Relaxed structures: Mg2GeSiO6

Biaxial strain was applied to Mg2GeSiO6 in the (0001) plane. Positive strain is tensile. The atoms and the rest of the lattice relaxed, so that the only stress is the imposed one.

Mg2GeSiO6 (R3), -2% biaxial strain in the (0001) plane, relaxed in PBEsol (Quantum ESPRESSO):
{"group": "R3", "cell": {"a": 4.765, "c": 13.801}, "sites": [["Ge", "3a", 0, 0, 0.1552], ["Mg", "3a", 0, 0, 0.3563], ["Mg", "3a", 0, 0, 0.6406], ["O", "9b", 0.0163, 0.7121, 0.7587], ["O", "9b", 0.0411, 0.3334, 0.9096], ["Si", "3a", 0, 0, 0.843]]}

Mg2GeSiO6 (R3), -1% biaxial strain in the (0001) plane, relaxed in PBEsol (Quantum ESPRESSO):
{"group": "R3", "cell": {"a": 4.813, "c": 13.728}, "sites": [["Ge", "3a", 0, 0, 0.8451], ["Mg", "3a", 0, 0, 0.3603], ["Mg", "3a", 0, 0, 0.6426], ["O", "9b", 0.0002, 0.3755, 0.4236], ["O", "9b", 0.0469, 0.684, 0.9081], ["Si", "3a", 0, 0, 0.1567]]}

Mg2GeSiO6 (R3), +2% biaxial strain in the (0001) plane, relaxed in PBEsol (Quantum ESPRESSO):
{"group": "R3", "cell": {"a": 4.959, "c": 13.523}, "sites": [["Ge", "3a", 0, 0, 0.846], ["Mg", "3a", 0, 0, 0.3628], ["Mg", "3a", 0, 0, 0.6398], ["O", "9b", 0.0005, 0.378, 0.4234], ["O", "9b", 0.0502, 0.6863, 0.9084], ["Si", "3a", 0, 0, 0.156]]}

Mg2GeSiO6 (R3), +2% biaxial strain in the (0001) plane, other dimensions held, relaxed in PBEsol (Quantum ESPRESSO):
{"group": "R3", "cell": {"a": 4.959, "c": 13.657}, "sites": [["Ge", "3a", 0, 0, 0.8455], ["Mg", "3a", 0, 0, 0.3626], ["Mg", "3a", 0, 0, 0.6398], ["O", "9b", 0.0003, 0.3779, 0.4238], ["O", "9b", 0.0504, 0.6867, 0.9081], ["Si", "3a", 0, 0, 0.1564]]}
